Relaxed structures: H2InPO5

One point defect at a time was put into H2InPO5: O vacancy (site 4 of 5); O vacancy (site 5 of 5). The perfect cell has 36 atoms. Its lattice was held, and the atoms relaxed.

H2InPO5 (P-1), relaxed in HSE06:
{"group": "P-1", "cell": {"a": 5.505, "b": 5.522, "c": 6.606, "alpha": 96.96, "beta": 94.2, "gamma": 107.36}, "sites": [["H", "2i", 0.4094, 0.85, 0.2415], ["H", "2i", 0.4143, 0.8709, 0.7877], ["In", "2i", 0.143, 0.2305, 0.2184], ["O", "2i", 0.1025, 0.2718, 0.529], ["O", "2i", 0.1323, 0.1626, 0.8802], ["O", "2i", 0.1665, 0.618, 0.831], ["O", "2i", 0.4217, 0.0322, 0.2535], ["O", "2i", 0.4742, 0.561, 0.2405], ["P", "2i", 0.233, 0.3775, 0.7439]]}

H2InPO5 (P-1), relaxed in PBEsol:
{"group": "P-1", "cell": {"a": 5.454, "b": 5.497, "c": 6.592, "alpha": 97.21, "beta": 94.56, "gamma": 106.81}, "sites": [["H", "2i", 0.4092, 0.8646, 0.7867], ["H", "2i", 0.4142, 0.8501, 0.2495], ["In", "2i", 0.1442, 0.2297, 0.2205], ["O", "2i", 0.088, 0.2713, 0.5299], ["O", "2i", 0.135, 0.161, 0.882], ["O", "2i", 0.1743, 0.6241, 0.8382], ["O", "2i", 0.428, 0.0379, 0.2643], ["O", "2i", 0.471, 0.569, 0.2468], ["P", "2i", 0.2325, 0.3765, 0.7441]]}

H2InPO5 (P-1), relaxed in r2SCAN:
{"group": "P-1", "cell": {"a": 5.454, "b": 5.53, "c": 6.564, "alpha": 97.41, "beta": 94.59, "gamma": 107.33}, "sites": [["H", "2i", 0.4073, 0.853, 0.2533], ["H", "2i", 0.416, 0.8735, 0.7869], ["In", "2i", 0.1404, 0.2319, 0.2203], ["O", "2i", 0.0844, 0.2711, 0.5306], ["O", "2i", 0.139, 0.1604, 0.8816], ["O", "2i", 0.1712, 0.618, 0.8411], ["O", "2i", 0.4233, 0.0364, 0.2649], ["O", "2i", 0.4733, 0.5644, 0.2503], ["P", "2i", 0.2317, 0.3763, 0.7447]]}

H2InPO5 (P-1), relaxed in r2SCAN+D3(BJ):
{"group": "P-1", "cell": {"a": 5.405, "b": 5.519, "c": 6.526, "alpha": 97.66, "beta": 94.84, "gamma": 107.32}, "sites": [["H", "2i", 0.4064, 0.8548, 0.2619], ["H", "2i", 0.4175, 0.8747, 0.7856], ["In", "2i", 0.1384, 0.2324, 0.2222], ["O", "2i", 0.0742, 0.2701, 0.5322], ["O", "2i", 0.1435, 0.16, 0.8831], ["O", "2i", 0.1756, 0.6191, 0.846], ["O", "2i", 0.4238, 0.0387, 0.2717], ["O", "2i", 0.4721, 0.5671, 0.2567], ["P", "2i", 0.2316, 0.3756, 0.7454]]}

A neutral O vacancy (site 4 of 5) in H2InPO5 (P-1), 36-atom cell, relaxed in HSE06:
35
Lattice="3.8327 5.2882 0.047 2.1774 -4.2314 -6.5298 -4.999 1.0058 -6.5271" pbc="T T T"
O 0.561 1.106 -12.211
In -2.57 -2.138 -11.674
O -1.23 -0.505 -11.486
P 0.283 -0.201 -11.363
O 0.697 0.097 -9.946
O 0.992 2.889 -9.612
O -1.6 1.096 -8.234
P 1.344 3.257 -8.185
O -0.994 -1.711 -8.082
O 3.905 1.129 -8.118
H -1.833 2.035 -8.085
H -2.359 0.531 -7.976
H 3.667 2.076 -8.009
In 0.242 0.025 -7.923
H 3.147 0.571 -7.846
O 0.512 4.44 -7.671
O 2.178 -0.824 -7.584
O 1.044 1.997 -7.308
O -0.031 0.048 -5.738
O 0.515 -2.387 -5.443
O -1.104 2.884 -5.447
H 3.384 1.522 -5.117
In 0.768 2.02 -5.074
H -2.582 1.182 -5.022
P -0.321 -1.22 -4.857
H 2.899 0.01 -4.939
O 2.631 0.947 -4.867
O 2.04 3.71 -4.904
H -2.95 0.549 -4.835
O 0.153 -0.896 -3.459
O 0.363 1.888 -3.033
P 0.818 2.248 -1.647
O 2.316 2.567 -1.547
In 3.576 4.28 -1.383
O 0.579 0.966 -0.752

A neutral O vacancy (site 4 of 5) in H2InPO5 (P-1), 36-atom cell, relaxed in PBEsol:
35
Lattice="3.8188 5.2953 0.0223 2.1588 -4.1993 -6.5031 -4.9308 1.0015 -6.494" pbc="T T T"
O 0.585 1.143 -12.183
In -2.512 -2.121 -11.605
O -1.221 -0.442 -11.396
P 0.315 -0.168 -11.322
O 0.798 0.131 -9.915
O 0.942 2.907 -9.577
O -1.573 1.094 -8.268
O 3.877 1.149 -8.179
P 1.368 3.276 -8.16
O -0.933 -1.723 -8.084
H -1.805 2.057 -8.116
H 3.645 2.119 -8.042
In 0.258 0.056 -7.904
H -2.326 0.515 -7.947
H 3.128 0.573 -7.843
O 0.578 4.484 -7.602
O 2.209 -0.768 -7.519
O 1.082 2.011 -7.27
O -0.032 0.069 -5.727
O 0.486 -2.397 -5.47
O -1.105 2.851 -5.463
H 3.391 1.574 -5.116
H -2.527 1.23 -4.993
In 0.79 2.025 -5.047
H 2.909 0.023 -4.881
O 2.014 3.76 -4.86
P -0.312 -1.208 -4.837
H -2.905 0.579 -4.79
O 2.644 0.985 -4.798
O 0.238 -0.895 -3.452
O 0.304 1.881 -3.017
P 0.827 2.246 -1.644
O 2.345 2.54 -1.59
In 3.559 4.3 -1.412
O 0.6 0.958 -0.738

A neutral O vacancy (site 4 of 5) in H2InPO5 (P-1), 36-atom cell, relaxed in r2SCAN:
35
Lattice="3.79 5.2915 0.0086 2.1882 -4.2125 -6.4637 -4.9305 1.0441 -6.4577" pbc="T T T"
O 0.562 1.173 -12.127
In -2.514 -2.085 -11.546
O -1.192 -0.445 -11.316
P 0.328 -0.144 -11.274
O 0.827 0.149 -9.877
O 0.899 2.936 -9.535
O -1.55 1.129 -8.231
O -0.937 -1.681 -8.075
O 3.901 1.157 -8.147
H -1.763 2.078 -8.096
P 1.348 3.295 -8.129
H 3.683 2.111 -8.03
In 0.288 0.057 -7.871
H -2.299 0.59 -7.897
H 3.154 0.619 -7.808
O 0.549 4.475 -7.554
O 2.21 -0.805 -7.469
O 1.099 2.022 -7.246
O -0.046 0.083 -5.702
O 0.51 -2.363 -5.466
O -1.105 2.919 -5.47
H 3.364 1.524 -5.097
In 0.758 2.047 -5.034
H -2.55 1.203 -4.89
P -0.293 -1.199 -4.821
H 2.868 0.028 -4.833
O 2.618 0.975 -4.773
O 2.018 3.744 -4.83
H -2.921 0.591 -4.649
O 0.266 -0.892 -3.444
O 0.276 1.891 -3.008
P 0.81 2.25 -1.644
O 2.313 2.569 -1.619
In 3.56 4.287 -1.421
O 0.616 0.957 -0.746

A neutral O vacancy (site 4 of 5) in H2InPO5 (P-1), 36-atom cell, relaxed in r2SCAN+D3(BJ):
35
Lattice="3.7505 5.2765 -0.0149 2.1885 -4.1885 -6.4118 -4.8716 1.0642 -6.4028" pbc="T T T"
O 0.565 1.205 -12.055
In -2.471 -2.047 -11.442
O -1.167 -0.404 -11.187
P 0.353 -0.109 -11.198
O 0.902 0.183 -9.819
O 0.848 2.95 -9.469
O -1.513 1.145 -8.213
O -0.893 -1.662 -8.06
O 3.889 1.17 -8.148
H -1.718 2.099 -8.098
P 1.351 3.305 -8.08
H -0.071 -3.15 -8.024
In 0.318 0.077 -7.829
H -2.253 0.621 -7.839
H 3.15 0.643 -7.775
O 0.576 4.487 -7.479
O 2.229 -0.784 -7.39
O 1.13 2.034 -7.193
O -0.056 0.1 -5.674
O 0.502 -2.346 -5.459
O -1.109 2.924 -5.465
H 3.338 1.523 -5.069
In 0.746 2.056 -4.996
P -0.279 -1.182 -4.791
H -2.524 1.212 -4.796
O 1.992 3.755 -4.775
H 2.841 0.038 -4.748
O 2.6 0.988 -4.706
H -2.894 0.612 -4.525
O 0.326 -0.88 -3.431
O 0.225 1.885 -2.983
O 2.308 2.557 -1.662
P 0.805 2.243 -1.637
In 3.539 4.279 -1.445
O 0.636 0.953 -0.735

A neutral O vacancy (site 5 of 5) in H2InPO5 (P-1), 36-atom cell, relaxed in HSE06:
35
Lattice="3.8327 5.2882 0.047 2.1774 -4.2314 -6.5298 -4.999 1.0058 -6.5271" pbc="T T T"
O 0.209 0.9 -12.273
In -2.211 -1.696 -11.502
P 0.07 -0.355 -11.383
O 0.407 0.027 -9.951
O 1.035 2.955 -9.541
O 3.909 1.175 -8.281
H 3.137 0.615 -8.068
O -1.655 1.102 -8.087
H 3.671 2.105 -8.075
P 1.33 3.275 -8.095
H -1.894 2.051 -8.019
O -1.01 -1.706 -7.917
In 0.199 0.037 -7.884
H -2.41 0.548 -7.798
O 2.194 -0.744 -7.567
O 0.482 4.425 -7.539
O 1.018 1.985 -7.257
H 2.711 0.303 -5.839
O 0.031 0.04 -5.649
O -1.141 2.778 -5.371
O 0.681 -2.372 -5.279
H -2.098 1.285 -5.231
O -2.957 0.848 -5.075
O 2.671 0.878 -5.061
H 3.479 1.438 -5.099
In 0.81 2.043 -5.031
O 2.146 3.689 -4.789
H 1.059 5.211 -4.799
P -0.199 -1.225 -4.739
O 0.221 -0.852 -3.338
O 0.315 1.954 -3.017
P 0.789 2.267 -1.622
O 2.291 2.559 -1.557
In 3.55 4.309 -1.269
O 0.497 1.039 -0.7

A neutral O vacancy (site 5 of 5) in H2InPO5 (P-1), 36-atom cell, relaxed in PBEsol:
35
Lattice="3.8188 5.2953 0.0223 2.1588 -4.1993 -6.5031 -4.9308 1.0015 -6.494" pbc="T T T"
O 0.232 0.962 -12.229
In -2.165 -1.682 -11.435
P 0.103 -0.31 -11.342
O 0.506 0.061 -9.915
O 0.999 2.962 -9.517
O 3.883 1.19 -8.32
O -1.64 1.094 -8.117
H 3.649 2.145 -8.1
P 1.352 3.288 -8.076
H 3.116 0.617 -8.038
H -1.872 2.068 -8.019
O -0.95 -1.724 -7.91
In 0.208 0.065 -7.857
H -2.385 0.522 -7.765
O 2.222 -0.686 -7.489
O 0.542 4.462 -7.479
O 1.046 1.995 -7.224
H 2.694 0.324 -5.835
O 0.034 0.058 -5.632
O -1.121 2.767 -5.407
O 0.635 -2.395 -5.281
H -2.037 1.336 -5.233
O -2.893 0.858 -5.053
H 3.486 1.508 -5.118
O 2.679 0.905 -5.036
In 0.832 2.053 -5
H 1.148 5.216 -4.784
P -0.194 -1.209 -4.709
O 2.111 3.75 -4.737
O 0.295 -0.835 -3.319
O 0.262 1.969 -2.998
P 0.796 2.268 -1.61
O 2.318 2.535 -1.584
In 3.531 4.329 -1.287
O 0.5 1.035 -0.683

A neutral O vacancy (site 5 of 5) in H2InPO5 (P-1), 36-atom cell, relaxed in r2SCAN:
35
Lattice="3.79 5.2915 0.0086 2.1882 -4.2125 -6.4637 -4.9305 1.0441 -6.4577" pbc="T T T"
O 0.23 0.99 -12.17
In -2.153 -1.629 -11.372
P 0.13 -0.283 -11.29
O 0.555 0.086 -9.874
O 0.958 3 -9.48
O 3.902 1.196 -8.28
H -0.107 -3.153 -8.1
O -1.615 1.132 -8.085
H 3.134 0.656 -8.003
H -1.831 2.09 -8.007
P 1.331 3.309 -8.046
O -0.953 -1.679 -7.903
In 0.241 0.069 -7.822
H -2.361 0.601 -7.734
O 2.225 -0.727 -7.442
O 0.514 4.456 -7.435
O 1.063 2.008 -7.204
H 2.692 0.3 -5.759
O 0.01 0.081 -5.607
O -1.125 2.831 -5.406
O 0.678 -2.341 -5.284
H -2.061 1.27 -5.178
O 2.656 0.887 -4.984
H 3.467 1.444 -5.046
In 0.805 2.071 -4.989
O -2.925 0.882 -4.945
P -0.178 -1.197 -4.696
O 2.12 3.723 -4.727
H 1.019 5.239 -4.712
O 0.31 -0.83 -3.311
O 0.235 1.97 -2.99
P 0.784 2.271 -1.615
O 2.291 2.565 -1.622
In 3.529 4.32 -1.294
O 0.535 1.03 -0.691

A neutral O vacancy (site 5 of 5) in H2InPO5 (P-1), 36-atom cell, relaxed in r2SCAN+D3(BJ):
35
Lattice="3.7505 5.2765 -0.0149 2.1885 -4.1885 -6.4118 -4.8716 1.0642 -6.4028" pbc="T T T"
O 0.233 1.028 -12.091
In -2.112 -1.588 -11.262
P 0.157 -0.245 -11.212
O 0.64 0.123 -9.813
O 0.912 3.011 -9.422
O 3.885 1.202 -8.269
H -0.075 -3.126 -8.081
O -1.579 1.148 -8.08
H 3.125 0.674 -7.953
H -1.788 2.108 -8.009
P 1.333 3.318 -8
O -0.908 -1.659 -7.887
In 0.269 0.09 -7.776
H -2.319 0.628 -7.699
O 2.242 -0.709 -7.357
O 0.54 4.469 -7.367
O 1.089 2.02 -7.152
H 2.682 0.305 -5.69
O 0 0.101 -5.573
O -1.119 2.843 -5.408
O 0.672 -2.32 -5.266
H -2.04 1.264 -5.14
H 3.448 1.457 -4.988
O -2.899 0.897 -4.864
O 2.639 0.896 -4.917
In 0.796 2.082 -4.947
P -0.166 -1.175 -4.66
O 2.093 3.735 -4.675
H 1 5.244 -4.627
O 0.36 -0.81 -3.287
O 0.186 1.969 -2.962
O 2.285 2.554 -1.664
P 0.78 2.265 -1.605
In 3.505 4.311 -1.307
O 0.554 1.025 -0.677
